Relaxed structures: LaTiSb2

Films of LaTiSb2 were cut with (100) or (101) faces. Each has the bulk's composition, and bare surfaces. Indices refer to the conventional cell of the ordered crystal (P4/nmm). The in-plane lattice was held at the bulk's, and all atoms relaxed.

LaTiSb2 (P4/nmm), relaxed in r2SCAN+SOC:
{"group": "P4/nmm", "origin": 2, "cell": {"a": 4.306, "c": 11.516}, "sites": [["La", "2c", 0.25, 0.25, 0.7237], ["Sb", "2b", 0.25, 0.75, 0.5], ["Sb", "2c", 0.25, 0.25, 0.1599], ["Ti", "2a", 0.25, 0.75, 0]]}

The (100) surface of LaTiSb2 (P4/nmm), 12.7 Å film, relaxed in r2SCAN:
24
Lattice="4.3053 0 0 0 11.5249 0 0 0 23.6233" pbc="T T F"
Sb 2.153 5.962 6.338
Sb 0 1.53 6.442
La 0 8.667 6.55
Ti 2.153 0.032 6.914
Sb 0 5.887 8.342
La 2.153 3.192 8.441
Sb 2.153 9.574 8.771
Ti 0 11.451 8.878
Sb 0 1.977 10.711
Ti 2.153 0.031 10.847
Sb 2.153 5.752 10.757
La 0 8.315 10.809
La 2.153 3.21 12.814
Ti 0 11.494 12.776
Sb 0 5.772 12.866
Sb 2.153 9.547 12.912
Ti 2.153 0.074 14.745
Sb 0 1.951 14.852
La 0 8.333 15.182
Sb 2.153 5.638 15.281
Ti 0 11.493 16.71
La 2.153 2.858 17.073
Sb 2.153 9.995 17.182
Sb 0 5.562 17.285

The (100) surface of LaTiSb2 (P4/nmm), 12.7 Å film, relaxed in PBEsol:
24
Lattice="4.2493 0 0 0 11.3289 0 0 0 23.6233" pbc="T T F"
Sb 2.125 5.893 6.401
Sb 0 1.533 6.509
La 0 8.516 6.602
Ti 2.125 0.017 6.998
Sb 0 5.79 8.424
La 2.125 3.144 8.479
Sb 2.125 9.345 8.814
Ti 0 11.242 8.913
Sb 0 1.968 10.716
Sb 2.125 5.654 10.738
Ti 2.125 0.021 10.849
La 0 8.17 10.838
La 2.125 3.159 12.785
Ti 0 11.308 12.774
Sb 0 5.675 12.885
Sb 2.125 9.361 12.908
Ti 2.125 0.087 14.711
Sb 0 1.984 14.809
La 0 8.185 15.145
Sb 2.125 5.539 15.2
Ti 0 11.312 16.625
La 2.125 2.813 17.021
Sb 2.125 9.796 17.115
Sb 0 5.436 17.222

The (100) surface of LaTiSb2 (P4/nmm), 12.7 Å film, relaxed in r2SCAN+SOC:
24
Lattice="4.3063 0 0 0 11.5157 0 0 0 23.6233" pbc="T T F"
Sb 2.153 5.961 6.329
Sb 0 1.528 6.441
La 0 8.661 6.549
Ti 2.153 0.03 6.915
Sb 0 5.88 8.341
La 2.153 3.19 8.439
Sb 2.153 9.565 8.773
Ti 0 11.442 8.879
Sb 0 1.979 10.711
Ti 2.153 0.031 10.848
Sb 2.153 5.747 10.752
La 0 8.305 10.809
La 2.153 3.211 12.814
Ti 0 11.485 12.775
Sb 0 5.769 12.872
Sb 2.153 9.537 12.913
Ti 2.153 0.074 14.744
Sb 0 1.951 14.851
La 0 8.326 15.184
Sb 2.153 5.635 15.283
Ti 0 11.485 16.709
La 2.153 2.855 17.074
Sb 2.153 9.988 17.183
Sb 0 5.555 17.294

The (101) surface of LaTiSb2 (P4/nmm), 11.9 Å film, relaxed in r2SCAN:
24
Lattice="12.3028 0 0 0 4.3053 0 0 0 24.2443" pbc="T T F"
Sb 10.083 0 6.59
Sb 5.243 0 6.915
Ti 11.364 2.153 7.524
La 7.908 2.153 7.907
La 2.14 0 8.295
Sb 4.714 2.153 8.821
Ti 10.812 0 9.395
Sb 0.319 2.153 9.951
Sb 8.228 0 10.401
Sb 3.796 0 11.146
Ti 10 2.153 11.193
La 6.294 2.153 11.866
La 0.698 0 12.379
Ti 9.295 0 13.052
Sb 3.197 2.153 13.099
Sb 11.067 2.153 13.843
Sb 6.673 0 14.294
Ti 8.483 2.153 14.849
Sb 2.278 0 15.424
La 4.852 2.153 15.949
La 11.387 0 16.338
Ti 7.932 0 16.72
Sb 1.749 2.153 17.33
Sb 9.212 2.153 17.654

The (101) surface of LaTiSb2 (P4/nmm), 11.9 Å film, relaxed in PBEsol:
24
Lattice="12.0996 0 0 0 4.2493 0 0 0 24.2443" pbc="T T F"
Sb 9.903 0 6.66
Sb 5.188 0 6.976
Ti 11.205 2.125 7.595
La 7.768 2.125 7.955
La 2.09 0 8.314
Sb 4.614 2.125 8.895
Ti 10.648 0 9.434
Sb 0.363 2.125 10.007
Sb 8.073 0 10.41
Sb 3.738 0 11.128
Ti 9.84 2.125 11.2
La 6.183 2.125 11.866
La 0.694 0 12.378
Ti 9.136 0 13.044
Sb 3.139 2.125 13.116
Sb 10.904 2.125 13.834
Sb 6.514 0 14.237
Ti 8.328 2.125 14.81
Sb 2.263 0 15.35
La 4.787 2.125 15.93
La 11.208 0 16.289
Ti 7.771 0 16.649
Sb 1.689 2.125 17.268
Sb 9.073 2.125 17.585

The (101) surface of LaTiSb2 (P4/nmm), 11.9 Å film, relaxed in r2SCAN+SOC:
24
Lattice="12.2946 0 0 0 4.3063 0 0 0 24.2443" pbc="T T F"
Sb 10.079 0 6.59
Sb 5.246 0 6.911
Ti 11.356 2.153 7.526
La 7.903 2.153 7.907
La 2.141 0 8.295
Sb 4.709 2.153 8.82
Ti 10.805 0 9.396
Sb 0.321 2.153 9.951
Sb 8.221 0 10.401
Sb 3.796 0 11.142
Ti 9.994 2.153 11.193
La 6.287 2.153 11.865
La 0.701 0 12.379
Ti 9.288 0 13.051
Sb 3.192 2.153 13.103
Sb 11.061 2.153 13.844
Sb 6.666 0 14.293
Ti 8.477 2.153 14.848
Sb 2.278 0 15.424
La 4.846 2.153 15.95
La 11.379 0 16.338
Ti 7.926 0 16.718
Sb 1.742 2.153 17.333
Sb 9.203 2.153 17.654
